Computed properties of WRe5P6 (P-6m2)

WRe5P6 was modelled from WMo5P6 (P-6m2; itself made from MoP by substitution) by replacing Mo by Re.

How was it computed?
The geometry is from PBEsol (420 eV cutoff) under symmetry constraints. Values from the machine-learned potential PET-OMat-S and r2SCAN follow a separate relaxation.

Computing times, on virtual CPUs of a shared Intel Xeon (Granite Rapids) server
Method | k-points | One run
PBEsol | 12×12×2 | 3.2 min on 1 CPU
r2SCAN | 12×12×2 | 1.9 min on 1 CPU
PET-OMat-S | n/a | under 1 s on 1 CPU
One run is the wall time to compute the 12-atom cell from scratch, at fixed geometry with those k-points, plus any analysis of its bands, orbitals and charges, which differs between methods.

The density of states is a broadened average over interpolated bands, and can be 20% or more from the value at the Fermi level itself. The formation energy's elemental references include orthorhombic P.

What does the calculation predict?
Property | PBEsol | PET-OMat-S | r2SCAN
Formation energy (eV/atom) | −0.243 | −0.208 | −0.199
Volume per atom (Å³) | 14.05 | 14.36 | 14.20
Bulk modulus (GPa) | n/a | 239 | n/a
Density of states within 0.4 eV of E_F (states/eV per atom) | 0.49 | n/a | 0.45

It has no band gap in PBEsol, and the states at the Fermi level are mainly Re d.

What is known of its stability?
At 0 K, PET-OMat-S finds no imaginary vibration in a supercell of 48 atoms.

Where are the atoms?
The crystal is hexagonal (P-6m2). Its primitive cell in POSCAR format:
WRe5P6
1.0
3.2841 0 0
-1.6421 2.8441 0
0 0 18.0443
P Re W
6 5 1
Direct
0.3333 0.6667 0.0862
0.3333 0.6667 0.2519
0.3333 0.6667 0.4174
0.3333 0.6667 0.5826
0.3333 0.6667 0.7481
0.3333 0.6667 0.9138
0 0 0.1702
0 0 0.335
0 0 0.5
0 0 0.665
0 0 0.8298
0 0 0